Relaxed structures: GeSi7

In GeSi7, every Ge atom was replaced by C or Sn. Each began in the structure of GeSi7, and the atoms and the lattice relaxed within its symmetry.

SnSi7 (Cm), held on the lattice of GeSi7, relaxed in PBEsol (Quantum ESPRESSO):
{"group": "Cm", "cell": {"a": 12.798, "b": 3.862, "c": 6.682, "beta": 100.04}, "sites": [["Si", "2a", 0.123, 0, 0.3674], ["Si", "2a", 0.1281, 0.5, 0.882], ["Si", "2a", 0.1733, 0.5, 0.5578], ["Si", "2a", 0.1911, 0, 0.0628], ["Si", "2a", 0.375, 0, 0.1264], ["Si", "2a", 0.44, 0.5, 0.2931], ["Si", "2a", 0.4458, 0, 0.8367], ["Sn", "2a", 0.3738, 0.5, 0.6237]]}
